Relaxed structures: Mg3Cd3S2Se4

In Mg3Cd3S2Se4, one Cd atom in 12 (next to 3 S and 1 Se) was replaced by Al, Sb or Hg. All runs used one cell of 48 atoms, in which the atoms and the lattice relaxed.

Mg3Cd3S2Se4 (P3m1), relaxed in r2SCAN (our DFT code):
{"group": "P3m1", "cell": {"a": 4.22, "c": 20.517}, "sites": [["Cd", "1a", 0, 0, 0.841], ["Cd", "1c", "2/3", "1/3", 0.0038], ["Cd", "1c", "2/3", "1/3", 0.6643], ["Mg", "1a", 0, 0, 0.1737], ["Mg", "1a", 0, 0, 0.4908], ["Mg", "1c", "2/3", "1/3", 0.3251], ["S", "1a", 0, 0, 0.2929], ["S", "1a", 0, 0, 0.9652], ["Se", "1a", 0, 0, 0.6167], ["Se", "1c", "2/3", "1/3", 0.1337], ["Se", "1c", "2/3", "1/3", 0.4508], ["Se", "1c", "2/3", "1/3", 0.7937]]}

Mg3Cd3S2Se4 (P3m1), relaxed in PBEsol (our DFT code):
{"group": "P3m1", "cell": {"a": 4.201, "c": 20.367}, "sites": [["Cd", "1a", 0, 0, 0.841], ["Cd", "1c", "2/3", "1/3", 0.0028], ["Cd", "1c", "2/3", "1/3", 0.6651], ["Mg", "1a", 0, 0, 0.1729], ["Mg", "1a", 0, 0, 0.4914], ["Mg", "1c", "2/3", "1/3", 0.3245], ["S", "1a", 0, 0, 0.2928], ["S", "1a", 0, 0, 0.9651], ["Se", "1a", 0, 0, 0.6182], ["Se", "1c", "2/3", "1/3", 0.1325], ["Se", "1c", "2/3", "1/3", 0.451], ["Se", "1c", "2/3", "1/3", 0.7944]]}

Mg3Cd3S2Se4 (P3m1), relaxed in SG4 (VASP):
{"group": "P3m1", "cell": {"a": 4.204, "c": 20.327}, "sites": [["Cd", "1a", 0, 0, 0.1588], ["Cd", "1b", "1/3", "2/3", 0.3357], ["Cd", "1b", "1/3", "2/3", 0.9965], ["Mg", "1a", 0, 0, 0.5097], ["Mg", "1a", 0, 0, 0.8262], ["Mg", "1b", "1/3", "2/3", 0.676], ["S", "1a", 0, 0, 0.0342], ["S", "1a", 0, 0, 0.7065], ["Se", "1a", 0, 0, 0.3829], ["Se", "1b", "1/3", "2/3", 0.2059], ["Se", "1b", "1/3", "2/3", 0.5495], ["Se", "1b", "1/3", "2/3", 0.8662]]}

Mg3Cd3S2Se4 (P3m1), relaxed in r2SCAN+rVV10 (our DFT code):
{"group": "P3m1", "cell": {"a": 4.202, "c": 20.442}, "sites": [["Cd", "1a", 0, 0, 0.159], ["Cd", "1b", "1/3", "2/3", 0.3354], ["Cd", "1b", "1/3", "2/3", 0.9964], ["Mg", "1a", 0, 0, 0.509], ["Mg", "1a", 0, 0, 0.8265], ["Mg", "1b", "1/3", "2/3", 0.6749], ["S", "1a", 0, 0, 0.0348], ["S", "1a", 0, 0, 0.7071], ["Se", "1a", 0, 0, 0.3831], ["Se", "1b", "1/3", "2/3", 0.2063], ["Se", "1b", "1/3", "2/3", 0.5491], ["Se", "1b", "1/3", "2/3", 0.8666]]}

Al substituting for Cd (next to 3 S and 1 Se) in Mg3Cd3S2Se4 (P3m1), 1 in 12, spin-polarized, relaxed in r2SCAN (our DFT code):
{"group": "P3m1", "cell": {"a": 8.439, "c": 20.448}, "sites": [["Al", "1a", 0, 0, 0.003], ["Cd", "1a", 0, 0, 0.6605], ["Cd", "1c", "2/3", "1/3", 0.8409], ["Cd", "3d", 0.1631, 0.3262, 0.8427], ["Cd", "3d", 0.5001, 0.0002, 0.0029], ["Cd", "3d", 0.5002, 0.0004, 0.6665], ["Mg", "1a", 0, 0, 0.3266], ["Mg", "1c", "2/3", "1/3", 0.1737], ["Mg", "1c", "2/3", "1/3", 0.491], ["Mg", "3d", 0.0001, 0.5, 0.3237], ["Mg", "3d", 0.1668, 0.3337, 0.1716], ["Mg", "3d", 0.1676, 0.3352, 0.4909], ["S", "1c", "2/3", "1/3", 0.2927], ["S", "1c", "2/3", "1/3", 0.9655], ["S", "3d", 0.1508, 0.3017, 0.9698], ["S", "3d", 0.1651, 0.3303, 0.291], ["Se", "1a", 0, 0, 0.1235], ["Se", "1a", 0, 0, 0.452], ["Se", "1a", 0, 0, 0.7908], ["Se", "1c", "2/3", "1/3", 0.6177], ["Se", "3d", 0.0032, 0.5016, 0.7969], ["Se", "3d", 0.1683, 0.3367, 0.6169], ["Se", "3d", 0.5001, 0.0001, 0.4497], ["Se", "3d", 0.5003, 0.0006, 0.1338]]}

Al substituting for Cd (next to 3 S and 1 Se) in Mg3Cd3S2Se4 (P3m1), 1 in 12, spin-polarized, relaxed in PBEsol (our DFT code):
{"group": "P3m1", "cell": {"a": 8.404, "c": 20.306}, "sites": [["Al", "1a", 0, 0, 0.0012], ["Cd", "1a", 0, 0, 0.6613], ["Cd", "1c", "2/3", "1/3", 0.84], ["Cd", "3d", 0.1632, 0.3264, 0.8425], ["Cd", "3d", 0.5002, 0.0003, 0.6672], ["Cd", "3d", 0.501, 0.0021, 0.0022], ["Mg", "1a", 0, 0, 0.3265], ["Mg", "1c", "2/3", "1/3", 0.1732], ["Mg", "1c", "2/3", "1/3", 0.4918], ["Mg", "3d", 0.0003, 0.5002, 0.3231], ["Mg", "3d", 0.1665, 0.3331, 0.1709], ["Mg", "3d", 0.1677, 0.3354, 0.4916], ["S", "1c", "2/3", "1/3", 0.2927], ["S", "1c", "2/3", "1/3", 0.9648], ["S", "3d", 0.1531, 0.3063, 0.9695], ["S", "3d", 0.1651, 0.3302, 0.2909], ["Se", "1a", 0, 0, 0.1225], ["Se", "1a", 0, 0, 0.4524], ["Se", "1a", 0, 0, 0.7917], ["Se", "1c", "2/3", "1/3", 0.6194], ["Se", "3d", 0.0035, 0.5018, 0.7975], ["Se", "3d", 0.1683, 0.3366, 0.6185], ["Se", "3d", 0.5001, 0.0002, 0.4499], ["Se", "3d", 0.5003, 0.0005, 0.1326]]}

Al substituting for Cd (next to 3 S and 1 Se) in Mg3Cd3S2Se4 (P3m1), 1 in 12, spin-polarized, relaxed in r2SCAN+rVV10 (our DFT code):
{"group": "P3m1", "cell": {"a": 8.405, "c": 20.364}, "sites": [["Al", "1a", 0, 0, 0.0031], ["Cd", "1a", 0, 0, 0.6602], ["Cd", "1c", "2/3", "1/3", 0.8411], ["Cd", "3d", 0.001, 0.5005, 0.0023], ["Cd", "3d", 0.1629, 0.3257, 0.8429], ["Cd", "3d", 0.5003, 0.0006, 0.667], ["Mg", "1a", 0, 0, 0.3267], ["Mg", "1c", "2/3", "1/3", 0.1732], ["Mg", "1c", "2/3", "1/3", 0.4912], ["Mg", "3d", 0, 0.5, 0.3235], ["Mg", "3d", 0.1669, 0.3338, 0.1714], ["Mg", "3d", 0.1677, 0.3354, 0.491], ["S", "1c", "2/3", "1/3", 0.2926], ["S", "1c", "2/3", "1/3", 0.9657], ["S", "3d", 0.1509, 0.3018, 0.9697], ["S", "3d", 0.1651, 0.3303, 0.291], ["Se", "1a", 0, 0, 0.1236], ["Se", "1a", 0, 0, 0.4522], ["Se", "1a", 0, 0, 0.7904], ["Se", "1c", "2/3", "1/3", 0.618], ["Se", "3d", 0.0033, 0.5017, 0.7972], ["Se", "3d", 0.1686, 0.3372, 0.6171], ["Se", "3d", 0.5001, 0.0002, 0.4497], ["Se", "3d", 0.5002, 0.0005, 0.1332]]}

Sb substituting for Cd (next to 3 S and 1 Se) in Mg3Cd3S2Se4 (P3m1), 1 in 12, spin-polarized, relaxed in r2SCAN (our DFT code):
{"group": "P3m1", "cell": {"a": 8.475, "c": 20.608}, "sites": [["Cd", "1a", 0, 0, 0.6645], ["Cd", "1c", "2/3", "1/3", 0.8416], ["Cd", "3d", 0.1694, 0.3389, 0.8368], ["Cd", "3d", 0.5001, 0.0001, 0.6617], ["Cd", "3d", 0.5021, 0.0041, 0.009], ["Mg", "1a", 0, 0, 0.3224], ["Mg", "1c", "2/3", "1/3", 0.1764], ["Mg", "1c", "2/3", "1/3", 0.4906], ["Mg", "3d", 0.0004, 0.5002, 0.3276], ["Mg", "3d", 0.1647, 0.3294, 0.1773], ["Mg", "3d", 0.1656, 0.3311, 0.4903], ["S", "1c", "2/3", "1/3", 0.2952], ["S", "1c", "2/3", "1/3", 0.9661], ["S", "3d", 0.1685, 0.337, 0.296], ["S", "3d", 0.1801, 0.3602, 0.9613], ["Sb", "1a", 0, 0, 0.9793], ["Se", "1a", 0, 0, 0.1414], ["Se", "1a", 0, 0, 0.4494], ["Se", "1a", 0, 0, 0.7936], ["Se", "1c", "2/3", "1/3", 0.6159], ["Se", "3d", 0, 0.5, 0.4526], ["Se", "3d", 0.0006, 0.5003, 0.1367], ["Se", "3d", 0.166, 0.3319, 0.6163], ["Se", "3d", 0.5021, 0.0042, 0.7912]]}

Sb substituting for Cd (next to 3 S and 1 Se) in Mg3Cd3S2Se4 (P3m1), 1 in 12, spin-polarized, relaxed in PBEsol (our DFT code):
{"group": "P3m1", "cell": {"a": 8.444, "c": 20.42}, "sites": [["Cd", "1a", 0, 0, 0.6666], ["Cd", "1c", "2/3", "1/3", 0.8414], ["Cd", "3d", 0.1699, 0.3397, 0.8369], ["Cd", "3d", 0.5001, 0.0002, 0.6624], ["Cd", "3d", 0.5026, 0.0051, 0.0076], ["Mg", "1a", 0, 0, 0.3234], ["Mg", "1c", "2/3", "1/3", 0.1757], ["Mg", "1c", "2/3", "1/3", 0.4908], ["Mg", "3d", 0.0004, 0.5002, 0.3264], ["Mg", "3d", 0.1648, 0.3296, 0.1756], ["Mg", "3d", 0.1658, 0.3316, 0.4914], ["S", "1c", "2/3", "1/3", 0.2951], ["S", "1c", "2/3", "1/3", 0.966], ["S", "3d", 0.1675, 0.335, 0.295], ["S", "3d", 0.1794, 0.3588, 0.9619], ["Sb", "1a", 0, 0, 0.9822], ["Se", "1a", 0, 0, 0.1345], ["Se", "1a", 0, 0, 0.4503], ["Se", "1a", 0, 0, 0.7964], ["Se", "1c", "2/3", "1/3", 0.6172], ["Se", "3d", 0.0003, 0.5001, 0.1357], ["Se", "3d", 0.0006, 0.5003, 0.4524], ["Se", "3d", 0.1656, 0.3312, 0.6183], ["Se", "3d", 0.502, 0.0041, 0.7922]]}

Sb substituting for Cd (next to 3 S and 1 Se) in Mg3Cd3S2Se4 (P3m1), 1 in 12, spin-polarized, relaxed in r2SCAN+rVV10 (our DFT code):
{"group": "P3m1", "cell": {"a": 8.438, "c": 20.524}, "sites": [["Cd", "1a", 0, 0, 0.6649], ["Cd", "1c", "2/3", "1/3", 0.8418], ["Cd", "3d", 0.1695, 0.339, 0.8369], ["Cd", "3d", 0.5001, 0.0002, 0.662], ["Cd", "3d", 0.5023, 0.0045, 0.0091], ["Mg", "1a", 0, 0, 0.3226], ["Mg", "1c", "2/3", "1/3", 0.1764], ["Mg", "1c", "2/3", "1/3", 0.4906], ["Mg", "3d", 0.0004, 0.5002, 0.3274], ["Mg", "3d", 0.1644, 0.3288, 0.1769], ["Mg", "3d", 0.1656, 0.3312, 0.4906], ["S", "1c", "2/3", "1/3", 0.2953], ["S", "1c", "2/3", "1/3", 0.9661], ["S", "3d", 0.1683, 0.3366, 0.2958], ["S", "3d", 0.1806, 0.3613, 0.9614], ["Sb", "1a", 0, 0, 0.9785], ["Se", "1a", 0, 0, 0.1394], ["Se", "1a", 0, 0, 0.4496], ["Se", "1a", 0, 0, 0.7938], ["Se", "1c", "2/3", "1/3", 0.616], ["Se", "3d", 0.0002, 0.5001, 0.4526], ["Se", "3d", 0.0005, 0.5003, 0.1367], ["Se", "3d", 0.1659, 0.3318, 0.6165], ["Se", "3d", 0.5022, 0.0044, 0.7912]]}

Hg substituting for Cd (next to 3 S and 1 Se) in Mg3Cd3S2Se4 (P3m1), 1 in 12, relaxed in r2SCAN (our DFT code):
{"group": "P3m1", "cell": {"a": 8.442, "c": 20.528}, "sites": [["Cd", "1a", 0, 0, 0.6642], ["Cd", "1c", "2/3", "1/3", 0.8408], ["Cd", "3d", 0.1666, 0.3331, 0.8406], ["Cd", "3d", 0.5, 0, 0.6642], ["Cd", "3d", 0.5003, 0.0007, 0.004], ["Hg", "1a", 0, 0, 0.0044], ["Mg", "1a", 0, 0, 0.325], ["Mg", "1c", "2/3", "1/3", 0.1738], ["Mg", "1c", "2/3", "1/3", 0.4908], ["Mg", "3d", 0.1666, 0.3332, 0.4908], ["Mg", "3d", 0.1672, 0.3343, 0.1738], ["Mg", "3d", 0.5, 0, 0.3253], ["S", "1c", "2/3", "1/3", 0.2931], ["S", "1c", "2/3", "1/3", 0.9651], ["S", "3d", 0.1668, 0.3336, 0.2931], ["S", "3d", 0.1678, 0.3355, 0.9648], ["Se", "1a", 0, 0, 0.1352], ["Se", "1a", 0, 0, 0.4507], ["Se", "1a", 0, 0, 0.7935], ["Se", "1c", "2/3", "1/3", 0.6166], ["Se", "3d", 0.1667, 0.3333, 0.6166], ["Se", "3d", 0.5, 0, 0.4509], ["Se", "3d", 0.5, 0.0001, 0.7935], ["Se", "3d", 0.5001, 0.0002, 0.1337]]}

Hg substituting for Cd (next to 3 S and 1 Se) in Mg3Cd3S2Se4 (P3m1), 1 in 12, relaxed in PBEsol (our DFT code):
{"group": "P3m1", "cell": {"a": 8.405, "c": 20.373}, "sites": [["Cd", "1a", 0, 0, 0.665], ["Cd", "1c", "2/3", "1/3", 0.8409], ["Cd", "3d", 0, 0.5, 0.6649], ["Cd", "3d", 0.1666, 0.3332, 0.8406], ["Cd", "3d", 0.5003, 0.0006, 0.0029], ["Hg", "1a", 0, 0, 0.0033], ["Mg", "1a", 0, 0, 0.3243], ["Mg", "1c", "2/3", "1/3", 0.1731], ["Mg", "1c", "2/3", "1/3", 0.4914], ["Mg", "3d", 0.1666, 0.3332, 0.4914], ["Mg", "3d", 0.1672, 0.3343, 0.1731], ["Mg", "3d", 0.5, 0, 0.3247], ["S", "1c", "2/3", "1/3", 0.293], ["S", "1c", "2/3", "1/3", 0.965], ["S", "3d", 0.1668, 0.3336, 0.293], ["S", "3d", 0.1676, 0.3352, 0.9648], ["Se", "1a", 0, 0, 0.1341], ["Se", "1a", 0, 0, 0.4508], ["Se", "1a", 0, 0, 0.7942], ["Se", "1c", "2/3", "1/3", 0.6181], ["Se", "3d", 0.1666, 0.3333, 0.6181], ["Se", "3d", 0.5, 0, 0.4511], ["Se", "3d", 0.5001, 0.0001, 0.7942], ["Se", "3d", 0.5001, 0.0002, 0.1326]]}

Hg substituting for Cd (next to 3 S and 1 Se) in Mg3Cd3S2Se4 (P3m1), 1 in 12, relaxed in SG4 (VASP):
{"group": "P3m1", "cell": {"a": 8.411, "c": 20.334}, "sites": [["Cd", "1a", 0, 0, 0.6641], ["Cd", "1c", "2/3", "1/3", 0.8411], ["Cd", "3d", 0, 0.5, 0.6641], ["Cd", "3d", 0.1666, 0.3332, 0.8408], ["Cd", "3d", 0.5003, 0.0005, 0.0036], ["Hg", "1a", 0, 0, 0.0039], ["Mg", "1a", 0, 0, 0.3238], ["Mg", "1c", "2/3", "1/3", 0.174], ["Mg", "1c", "2/3", "1/3", 0.4903], ["Mg", "3d", 0.1666, 0.3332, 0.4902], ["Mg", "3d", 0.1671, 0.3342, 0.174], ["Mg", "3d", 0.5, 0.0001, 0.3242], ["S", "1c", "2/3", "1/3", 0.2936], ["S", "1c", "2/3", "1/3", 0.9657], ["S", "3d", 0.1668, 0.3336, 0.2937], ["S", "3d", 0.1675, 0.3351, 0.9654], ["Se", "1a", 0, 0, 0.1352], ["Se", "1a", 0, 0, 0.4503], ["Se", "1a", 0, 0, 0.7939], ["Se", "1c", "2/3", "1/3", 0.617], ["Se", "3d", 0.1667, 0.3333, 0.617], ["Se", "3d", 0.5, 0, 0.4506], ["Se", "3d", 0.5001, 0.0001, 0.7939], ["Se", "3d", 0.5001, 0.0002, 0.1338]]}

Hg substituting for Cd (next to 3 S and 1 Se) in Mg3Cd3S2Se4 (P3m1), 1 in 12, relaxed in r2SCAN+rVV10 (our DFT code):
{"group": "P3m1", "cell": {"a": 8.406, "c": 20.451}, "sites": [["Cd", "1a", 0, 0, 0.6645], ["Cd", "1c", "2/3", "1/3", 0.8408], ["Cd", "3d", 0.1666, 0.3331, 0.8407], ["Cd", "3d", 0.5, 0, 0.6645], ["Cd", "3d", 0.5004, 0.0007, 0.0037], ["Hg", "1a", 0, 0, 0.0041], ["Mg", "1a", 0, 0, 0.325], ["Mg", "1c", "2/3", "1/3", 0.1737], ["Mg", "1c", "2/3", "1/3", 0.491], ["Mg", "3d", 0.1666, 0.3332, 0.491], ["Mg", "3d", 0.1671, 0.3343, 0.1736], ["Mg", "3d", 0.5, 0, 0.3253], ["S", "1c", "2/3", "1/3", 0.293], ["S", "1c", "2/3", "1/3", 0.965], ["S", "3d", 0.1668, 0.3336, 0.293], ["S", "3d", 0.1677, 0.3355, 0.9648], ["Se", "1a", 0, 0, 0.1349], ["Se", "1a", 0, 0, 0.4508], ["Se", "1a", 0, 0, 0.7935], ["Se", "1c", "2/3", "1/3", 0.6168], ["Se", "3d", 0.1667, 0.3333, 0.6168], ["Se", "3d", 0.5, 0, 0.451], ["Se", "3d", 0.5, 0.0001, 0.7935], ["Se", "3d", 0.5001, 0.0002, 0.1334]]}
